Relaxed structures: Ti2ZnGa

In Ti2ZnGa, one Ga atom in 8 was replaced by Li, Sn or Pb. All runs used one cell of 32 atoms, in which the atoms and the lattice relaxed.

Ti2ZnGa (P4/mmm), relaxed in HSE06:
{"group": "P4/mmm", "cell": {"a": 4.011, "c": 3.839}, "sites": [["Ga", "1c", 0.5, 0.5, 0], ["Ti", "2e", 0, 0.5, 0.5], ["Zn", "1a", 0, 0, 0]]}

Li substituting for Ga in Ti2ZnGa (P4/mmm), 1 in 8, relaxed in r2SCAN:
{"group": "I4/mmm", "cell": {"a": 8.01, "c": 15.291}, "sites": [["Ga", "2a", 0, 0, 0], ["Ga", "4c", 0, 0.5, 0], ["Ga", "4d", 0, 0.5, 0.25], ["Ga", "4e", 0, 0, 0.2525], ["Li", "2b", 0, 0, 0.5], ["Ti", "16n", 0, 0.2489, 0.1254], ["Ti", "16n", 0, 0.2533, 0.3741], ["Zn", "8f", 0.25, 0.25, 0.25], ["Zn", "8h", 0.2468, 0.2468, 0.5]]}

Li substituting for Ga in Ti2ZnGa (P4/mmm), 1 in 8, relaxed in PBEsol:
{"group": "I4/mmm", "cell": {"a": 7.908, "c": 15.311}, "sites": [["Ga", "2a", 0, 0, 0], ["Ga", "4c", 0, 0.5, 0], ["Ga", "4d", 0, 0.5, 0.25], ["Ga", "4e", 0, 0, 0.252], ["Li", "2b", 0, 0, 0.5], ["Ti", "16n", 0, 0.249, 0.1254], ["Ti", "16n", 0, 0.2526, 0.374], ["Zn", "8f", 0.25, 0.25, 0.25], ["Zn", "8h", 0.247, 0.247, 0.5]]}

Li substituting for Ga in Ti2ZnGa (P4/mmm), 1 in 8, relaxed in HSE06:
{"group": "I4/mmm", "cell": {"a": 8.037, "c": 15.319}, "sites": [["Ga", "2a", 0, 0, 0], ["Ga", "4c", 0, 0.5, 0], ["Ga", "4d", 0, 0.5, 0.25], ["Ga", "4e", 0, 0, 0.253], ["Li", "2b", 0, 0, 0.5], ["Ti", "16n", 0, 0.2493, 0.1252], ["Ti", "16n", 0, 0.254, 0.3741], ["Zn", "8f", 0.25, 0.25, 0.25], ["Zn", "8h", 0.2465, 0.2465, 0.5]]}

Sn substituting for Ga in Ti2ZnGa (P4/mmm), 1 in 8, relaxed in r2SCAN:
{"group": "I4/mmm", "cell": {"a": 7.994, "c": 15.553}, "sites": [["Ga", "2a", 0, 0, 0], ["Ga", "4c", 0, 0.5, 0], ["Ga", "4d", 0, 0.5, 0.25], ["Ga", "4e", 0, 0, 0.2504], ["Sn", "2b", 0, 0, 0.5], ["Ti", "16n", 0, 0.2496, 0.1255], ["Ti", "16n", 0, 0.2545, 0.3722], ["Zn", "8f", 0.25, 0.25, 0.25], ["Zn", "8h", 0.2462, 0.2462, 0]]}

Sn substituting for Ga in Ti2ZnGa (P4/mmm), 1 in 8, relaxed in PBEsol:
{"group": "I4/mmm", "cell": {"a": 7.906, "c": 15.527}, "sites": [["Ga", "2a", 0, 0, 0], ["Ga", "4c", 0, 0.5, 0], ["Ga", "4d", 0, 0.5, 0.25], ["Ga", "4e", 0, 0, 0.2505], ["Sn", "2b", 0, 0, 0.5], ["Ti", "16n", 0, 0.2496, 0.1256], ["Ti", "16n", 0, 0.2545, 0.3722], ["Zn", "8f", 0.25, 0.25, 0.25], ["Zn", "8h", 0.2461, 0.2461, 0]]}

Sn substituting for Ga in Ti2ZnGa (P4/mmm), 1 in 8, relaxed in HSE06:
{"group": "I4/mmm", "cell": {"a": 8.018, "c": 15.592}, "sites": [["Ga", "2a", 0, 0, 0], ["Ga", "4c", 0, 0.5, 0], ["Ga", "4d", 0, 0.5, 0.25], ["Ga", "4e", 0, 0, 0.2503], ["Sn", "2b", 0, 0, 0.5], ["Ti", "16n", 0, 0.2497, 0.1255], ["Ti", "16n", 0, 0.254, 0.3726], ["Zn", "8f", 0.25, 0.25, 0.25], ["Zn", "8h", 0.2462, 0.2462, 0]]}

Pb substituting for Ga in Ti2ZnGa (P4/mmm), 1 in 8, relaxed in r2SCAN:
{"group": "I4/mmm", "cell": {"a": 8.003, "c": 15.597}, "sites": [["Ga", "2a", 0, 0, 0], ["Ga", "4c", 0, 0.5, 0], ["Ga", "4d", 0, 0.5, 0.25], ["Ga", "4e", 0, 0, 0.2508], ["Pb", "2b", 0, 0, 0.5], ["Ti", "16n", 0, 0.2495, 0.1259], ["Ti", "16n", 0, 0.2561, 0.3715], ["Zn", "8f", 0.25, 0.25, 0.25], ["Zn", "8h", 0.2436, 0.2436, 0]]}

Pb substituting for Ga in Ti2ZnGa (P4/mmm), 1 in 8, relaxed in PBEsol:
{"group": "I4/mmm", "cell": {"a": 7.917, "c": 15.568}, "sites": [["Ga", "2b", 0, 0, 0.5], ["Ga", "4c", 0, 0.5, 0], ["Ga", "4d", 0, 0.5, 0.25], ["Ga", "4e", 0, 0, 0.2491], ["Pb", "2a", 0, 0, 0], ["Ti", "16n", 0, 0.2494, 0.374], ["Ti", "16n", 0, 0.2562, 0.1286], ["Zn", "8f", 0.25, 0.25, 0.25], ["Zn", "8h", 0.2436, 0.2436, 0.5]]}

Pb substituting for Ga in Ti2ZnGa (P4/mmm), 1 in 8, relaxed in HSE06:
{"group": "I4/mmm", "cell": {"a": 8.026, "c": 15.636}, "sites": [["Ga", "2b", 0, 0, 0.5], ["Ga", "4c", 0, 0.5, 0], ["Ga", "4d", 0, 0.5, 0.25], ["Ga", "4e", 0, 0, 0.2494], ["Pb", "2a", 0, 0, 0], ["Ti", "16n", 0, 0.2496, 0.3743], ["Ti", "16n", 0, 0.2555, 0.1281], ["Zn", "8f", 0.25, 0.25, 0.25], ["Zn", "8h", 0.244, 0.244, 0.5]]}
